Relaxed structures: ScSeS

One point defect at a time was put into ScSeS: Sc vacancy; Sc-on-Se antisite; H interstitial. The perfect cell has 36 atoms. Its lattice was held, and the atoms relaxed.

ScSeS (C2/m), relaxed in r2SCAN:
{"group": "C2/m", "cell": {"a": 13.983, "b": 3.818, "c": 5.153, "beta": 98.06}, "sites": [["S", "4i", 0.1944, 0, 0.7292], ["Sc", "4i", 0.1779, 0, 0.2223], ["Se", "4i", 0.0376, 0.5, 0.221]]}

A neutral Sc vacancy in ScSeS (C2/m), 36-atom cell, relaxed in r2SCAN:
35
Lattice="6.2741 -5.7268 5.0958 -6.2741 -5.7268 -5.0958 1.4349 0 -10.205" pbc="T T T"
S -2.642 -5.727 -11.523
Sc -1.001 -7.577 -11.404
Sc -1.001 -3.877 -11.404
Se 1.829 -9.803 -9.113
Se 1.784 -5.727 -9.086
Se 1.829 -1.651 -9.113
Sc -3.103 -5.727 -9.039
S -1.436 -7.697 -8.818
S -1.436 -3.756 -8.818
S 3.596 -7.635 -6.486
S -3.314 -5.727 -6.548
S 3.596 -3.819 -6.486
Se 0.341 -9.53 -6.261
Sc 5.303 -5.727 -6.263
Se 0.341 -1.923 -6.261
Sc -1.694 -7.585 -6.188
Se 0.351 -5.727 -6.214
Sc -1.694 -3.868 -6.188
Se 1.109 -9.579 -4.027
Sc 3.068 -7.657 -3.954
Se 1.083 -5.727 -3.97
Sc 3.068 -3.797 -3.954
Se 1.109 -1.874 -4.027
S -2.11 -7.777 -3.688
S 4.773 -5.727 -3.729
S -2.11 -3.677 -3.688
S 2.893 -7.628 -1.382
S 2.893 -3.825 -1.382
Se -0.347 -9.591 -1.074
Se -0.367 -5.727 -1.126
Sc 4.639 -5.727 -1.131
Se -0.347 -1.863 -1.074
Sc 2.377 -7.723 1.139
Sc 2.377 -3.731 1.139
S 4.031 -5.727 1.374

A neutral Sc vacancy in ScSeS (C2/m), 36-atom cell, relaxed in PBEsol:
35
Lattice="6.1651 -5.6329 5.1341 -6.1651 -5.6329 -5.1341 1.2407 0 -10.0731" pbc="T T T"
S -2.757 -5.633 -11.432
Sc -1.12 -7.465 -11.315
Sc -1.12 -3.801 -11.315
Sc -3.153 -5.633 -8.961
Se 1.578 -9.64 -8.941
Se 1.526 -5.633 -8.907
Se 1.578 -1.626 -8.941
S -1.485 -7.575 -8.759
S -1.485 -3.691 -8.759
S -3.353 -5.633 -6.491
Se 0.321 -9.386 -6.254
S 3.347 -7.511 -6.337
S 3.347 -3.755 -6.337
Se 0.321 -1.88 -6.254
Sc -1.727 -7.468 -6.189
Se 0.329 -5.633 -6.192
Sc -1.727 -3.798 -6.189
Sc 5.052 -5.633 -6.142
Se 0.942 -9.429 -3.935
Se 0.911 -5.633 -3.863
Se 0.942 -1.837 -3.935
Sc 2.906 -7.533 -3.826
Sc 2.906 -3.733 -3.826
S -2.071 -7.636 -3.704
S -2.071 -3.63 -3.704
S 4.609 -5.633 -3.633
S 2.743 -7.502 -1.299
S 2.743 -3.764 -1.299
Se -0.294 -5.633 -1.156
Se -0.297 -9.431 -1.106
Sc 4.486 -5.633 -1.08
Se -0.297 -1.835 -1.106
Sc 2.315 -7.597 1.204
Sc 2.315 -3.669 1.204
S 3.97 -5.633 1.406

A neutral Sc-on-Se antisite in ScSeS (C2/m), 36-atom cell, relaxed in r2SCAN:
36
Lattice="6.2741 -5.7268 5.0958 -6.2741 -5.7268 -5.0958 1.4349 0 -10.205" pbc="T T T"
S -2.651 -5.727 -11.541
Sc -1.171 -7.789 -11.318
Sc -1.171 -3.665 -11.318
Se 1.785 -5.727 -9.428
Se 1.792 -9.514 -9.043
Sc -3.26 -5.727 -9.03
Se 1.792 -1.94 -9.043
S -1.521 -7.671 -8.837
S -1.521 -3.783 -8.837
S 3.503 -7.534 -6.456
S -3.545 -5.727 -6.453
Se 0.022 -5.727 -6.529
S 3.503 -3.92 -6.456
Se 0.292 -9.467 -6.196
Sc -1.689 -7.533 -6.24
Sc 5.404 -5.727 -6.205
Sc -1.689 -3.92 -6.24
Se 0.292 -1.987 -6.196
Se 1.096 -9.518 -3.956
Se 1.273 -5.727 -4.03
Se 1.096 -1.936 -3.956
Sc 3.096 -7.598 -3.927
Sc -3.968 -5.727 -3.936
Sc 3.096 -3.856 -3.927
S -2.227 -7.65 -3.659
S 4.887 -5.727 -3.682
S -2.227 -3.803 -3.659
Sc 1.238 -5.727 -1.563
S 2.859 -7.58 -1.326
S 2.859 -3.874 -1.326
Se -0.446 -9.396 -1.087
Sc 4.808 -5.727 -1.063
Se -0.446 -2.057 -1.087
Sc 2.297 -7.608 1.217
Sc 2.297 -3.845 1.217
S 4.073 -5.727 1.427

A neutral Sc-on-Se antisite in ScSeS (C2/m), 36-atom cell, relaxed in PBEsol:
36
Lattice="6.1651 -5.6329 5.1341 -6.1651 -5.6329 -5.1341 1.2407 0 -10.0731" pbc="T T T"
S -2.834 -5.633 -11.444
Sc -1.317 -7.646 -11.251
Sc -1.317 -3.62 -11.251
Se 1.552 -5.633 -9.198
Se 1.536 -9.345 -8.883
Sc -3.306 -5.633 -8.944
Se 1.536 -1.92 -8.883
S -1.541 -7.511 -8.773
S -1.541 -3.754 -8.773
S -3.573 -5.633 -6.416
Se 0.037 -5.633 -6.414
S 3.26 -7.4 -6.317
S 3.26 -3.866 -6.317
Se 0.264 -9.309 -6.173
Sc -1.746 -7.438 -6.225
Sc -1.746 -3.828 -6.225
Se 0.264 -1.957 -6.173
Sc 5.156 -5.633 -6.103
Se 1.122 -5.633 -3.98
Se 0.935 -9.353 -3.862
Sc -3.914 -5.633 -3.916
Se 0.935 -1.913 -3.862
Sc 2.966 -7.482 -3.808
Sc 2.966 -3.784 -3.808
S -2.166 -7.518 -3.677
S -2.166 -3.748 -3.677
S 4.742 -5.633 -3.601
Sc 1.082 -5.633 -1.496
S 2.719 -7.46 -1.265
S 2.719 -3.806 -1.265
Se -0.376 -9.211 -1.127
Se -0.376 -2.055 -1.127
Sc 4.641 -5.633 -1.038
Sc 2.261 -7.475 1.255
Sc 2.261 -3.791 1.255
S 4.04 -5.633 1.443

A neutral H interstitial in ScSeS (C2/m), 36-atom cell, relaxed in r2SCAN:
37
Lattice="6.2741 -5.7268 5.0958 -6.2741 -5.7268 -5.0958 1.4349 0 -10.205" pbc="T T T"
H -4.535 -5.727 -14.045
S -2.676 -5.727 -11.568
Sc -0.931 -7.638 -11.285
Sc -0.931 -3.815 -11.285
Se 1.835 -5.727 -9.063
Se 1.748 -9.656 -9.022
Sc -3.205 -5.727 -9.024
Se 1.748 -1.797 -9.022
S -1.46 -7.644 -8.784
S -1.46 -3.81 -8.784
S 3.578 -7.643 -6.46
S 3.578 -3.811 -6.46
S -3.394 -5.727 -6.427
Se 0.292 -9.557 -6.159
Sc -1.637 -7.639 -6.219
Se 0.308 -5.727 -6.197
Sc 5.304 -5.727 -6.21
Sc -1.637 -3.815 -6.219
Se 0.292 -1.897 -6.159
Se 1.095 -5.727 -3.954
Se 1.11 -9.558 -3.931
Sc 3.04 -7.637 -3.929
Sc -3.726 -5.727 -3.906
Sc 3.04 -3.817 -3.929
Se 1.11 -1.896 -3.931
S -2.136 -7.673 -3.674
S 4.793 -5.727 -3.691
S -2.136 -3.781 -3.674
S 2.86 -7.645 -1.339
S 2.86 -3.809 -1.339
Se -0.414 -9.563 -1.093
Se -0.415 -5.727 -1.095
Sc 4.603 -5.727 -1.12
Se -0.414 -1.89 -1.093
Sc 2.381 -7.624 1.184
Sc 2.381 -3.83 1.184
S 4.088 -5.727 1.416

A neutral H interstitial in ScSeS (C2/m), 36-atom cell, relaxed in PBEsol:
37
Lattice="6.1651 -5.6329 5.1341 -6.1651 -5.6329 -5.1341 1.2407 0 -10.0731" pbc="T T T"
H -4.668 -5.633 -13.923
S -2.808 -5.633 -11.454
Sc -1.059 -7.513 -11.221
Sc -1.059 -3.753 -11.221
Se 1.49 -9.461 -8.857
Sc -3.247 -5.633 -8.933
Se 1.57 -5.633 -8.904
Se 1.49 -1.804 -8.857
S -1.503 -7.518 -8.733
S -1.503 -3.748 -8.733
S -3.439 -5.633 -6.386
S 3.34 -7.516 -6.313
S 3.34 -3.75 -6.313
Sc -1.68 -7.51 -6.211
Se 0.284 -5.633 -6.18
Sc -1.68 -3.756 -6.211
Se 0.264 -9.398 -6.122
Sc 5.074 -5.633 -6.103
Se 0.264 -1.868 -6.122
Sc -3.703 -5.633 -3.881
Se 0.928 -5.633 -3.86
Se 0.941 -9.402 -3.819
Sc 2.891 -7.511 -3.803
Sc 2.891 -3.755 -3.803
Se 0.941 -1.864 -3.819
S -2.086 -7.543 -3.692
S -2.086 -3.723 -3.692
S 4.64 -5.633 -3.6
S 2.713 -7.519 -1.262
S 2.713 -3.747 -1.262
Se -0.332 -5.633 -1.151
Se -0.332 -9.402 -1.14
Sc 4.453 -5.633 -1.073
Se -0.332 -1.864 -1.14
Sc 2.324 -7.503 1.243
Sc 2.324 -3.763 1.243
S 4.039 -5.633 1.439
